V2Fe8Co13B6 (Fm-3m)

The starting structure is that of Cr2Co21B6 (Fm-3m), with the Co on one of its sites replaced by Fe, and Cr replaced by V.

Method
VASP relaxed the atoms and the lattice in PBE, with PBE PAW potentials (B, V_pv, Fe_pv, Co), a 520 eV cutoff, Gaussian smearing of 0.1 eV and 5×5×5 k-points along the computed cell's own vectors. The spins are collinear and spin–orbit coupling is left out, so no moment has an orbital part. An atom's moment is the part within a sphere round it, so the atoms' moments needn't add up to the cell's. In a test, such moments on V to Ni lay typically 0.2 to 0.4 μB from measured ordered moments.

Computing times, on virtual CPUs of a shared server
Method | k-points | Work | Runs | Total CPU time
PBE (VASP) | 5×5×5 | 1 cell of 29 atoms, relaxed | 2 | 93 min
A total includes any relaxation, mostly from another method's geometry, and further runs for band edges, spin states, other properties or references, whose cells and meshes can differ.

The PBE formation energy is against the pure elements, each relaxed by the same method, and has no fitted corrections. In a test on known compounds, such values lay typically 0.05 eV per atom from measured enthalpies, and over 0.18 in one case of ten. It doesn't show whether the crystal is stable against other compounds.

Structure
The crystal is cubic, Fm-3m (No. 225), with a = 10.473 Å. These and the sites are of the conventional cell, and the computed one has 29 atoms.

Element | Site | Position | Spin moment in PBE (μB)
B | 24e | 0, 0, 0.2719 | −0.11
V | 8c | 1/4, 1/4, 1/4 | −1.16
Fe | 32f | 0.1189, 0.1189, 0.3811 | 1.64
Co | 4a | 0, 0, 0 | 1.71
Co | 48h | 0, 0.1696, 0.1696 | 1.29

Results
Property | Method and value
Net spin moment of the 29-atom cell | PBE gives 26.76 μB
Formation energy | PBE gives −0.222 eV/atom
Volume | PBE gives 9.90 Å³ per atom

In PBE the state given has antiparallel spins that don't cancel, and no gap or one of under 0.1 eV. Its spins started with sizes of 2.5 μB on V, 3 μB on Fe and 2.5 μB on Co. The crystal was relaxed from a start with parallel spins. No other order was tried, so the true one is left open. The relaxation kept the symmetry of the atoms and their starting spins. Any distortions of under 0.02 Å were then averaged out.